Trigonal Ti2PdTe3Se3 from first principles

This crystal was modelled from PdTeSe (P3m1) by replacing 66.7% of the Pd by Pt in an ordered pattern, then replacing Pt by Ti.

r2SCAN+rVV10: meta-GGA DFT (our DFT code), gave the structure
HSE06: hybrid DFT (VASP), at the r2SCAN+rVV10 geometry
rVV10: plane-wave DFT (our DFT code), relaxed for itself
LDA: plane-wave DFT (VASP), at the r2SCAN+rVV10 geometry

Computing times, on virtual CPUs of a shared AMD EPYC server
Method | k-points | One run
r2SCAN+rVV10 (our DFT code) | 6×6×6 | 2.2 min on 1 CPU
rVV10 (our DFT code) | 6×6×6 | 88 s on 1 CPU
LDA (VASP) | 6×6×6 | not given
revTPSS (VASP) | 6×6×6 | not given
MS-PBEl (VASP) | 6×6×6 | not given
HSE06 (VASP) | 6×6×6 | not given
One run is the wall time to compute the 9-atom cell from scratch, at fixed geometry with those k-points, plus any analysis of its bands, orbitals and charges, which differs between methods. HSE06 (VASP) takes its exact exchange from every second k-point along each axis.

The cell's proportions changed by 38% as it relaxed. Spin-orbit coupling is left out of the properties listed below, though the crystal holds Te.

The crystal is trigonal (R3). Its primitive cell in POSCAR format:
Ti2PdTe3Se3
1.0
1.8248 3.1607 -6.4645
1.8248 -3.1607 -6.4645
-3.6497 0 -6.4645
Se Ti Pd Te
3 2 1 3
Direct
0.0735 0.7433 0.4116
0.4116 0.0735 0.7433
0.7433 0.4116 0.0735
0.0084 0.0084 0.0084
0.342 0.342 0.342
0.6611 0.6611 0.6611
0.2427 0.5766 0.9139
0.5766 0.9139 0.2427
0.9139 0.2427 0.5766

Ti has 3 Se at 2.49 and 3 Te at 2.82 to 2.83 Å.

At 0 K, r2SCAN+rVV10 finds no imaginary vibration at the zone centre.

Property | Method and value
Band gap (eV) | r2SCAN+rVV10 gives 0.13, HSE06 gives 0.36, rVV10 gives 0.02, LDA gives 0.00
Formation energy (eV/atom) | r2SCAN+rVV10 gives −0.806, rVV10 gives −0.646
Volume per atom (Å³) | r2SCAN+rVV10 gives 24.86, rVV10 gives 25.51
Bulk modulus (GPa) | rVV10 gives 33
Shear modulus (GPa) | rVV10 gives 14
Debye temperature from elasticity (K) | rVV10 gives 171